Crystal record: Sc2Ta2AlGa3Si4 (C2)

This crystal was built from ScTaGa2Si2 (C2; itself made from TiSi2 by substitution) by replacing 25% of the Ga by Al in an ordered pattern.

How was it computed?
PBE: plane-wave DFT (GPAW), gave the structure
PET-OMAD-S: machine-learned potential, relaxed for itself

Computing times, on virtual CPUs of a shared server
Method | k-points | One run
PBE (GPAW) | 6×5×5 | 4.8 min on 2 CPUs
PET-OMAD-S | n/a | under 1 s on 1 CPU
One run is the wall time to compute the 12-atom cell from scratch, at fixed geometry with those k-points, plus any analysis of its bands, orbitals and charges, which differs between methods.

The density of states is a broadened average over interpolated bands, and can be 20% or more from the value at the Fermi level itself. The k-mesh alone can make changes of about 3% in the density of states, so its trend here is hardly resolved.

Where are the atoms?
{"space_group": "C2 (No. 5)", "abc_angstrom": [9.105, 8.635, 5.077], "angles": [90, 91.32, 90], "sites": [["Si", "2b", 0, 0.3334, 0.5], ["Si", "2a", 0, 0.8255, 0], ["Si", "4c", 0.2526, 0.0853, 0.7429], ["Sc", "4c", 0.2482, 0.257, 0.2471], ["Al", "2b", 0, 0.6583, 0.5], ["Ga", "2a", 0, 0.1563, 0], ["Ga", "4c", 0.2494, 0.9195, 0.2497], ["Ta", "2b", 0, 0.0026, 0.5], ["Ta", "2a", 0, 0.5003, 0]]}

What is known of its stability?
At 0 K, PET-OMAD-S finds no imaginary vibration in a supercell of 24 atoms.

What does the calculation predict?
Formation energy (eV/atom): PBE gives −0.275, PET-OMAD-S gives −0.361
Volume per atom (Å³): PBE gives 16.63, PET-OMAD-S gives 15.93
Bulk modulus (GPa): PET-OMAD-S gives 122
Density of states within 0.4 eV of E_F (states/eV per atom): PBE gives 0.65

It has no band gap in PBE, and the states at the Fermi level are mainly Ta d and Sc d.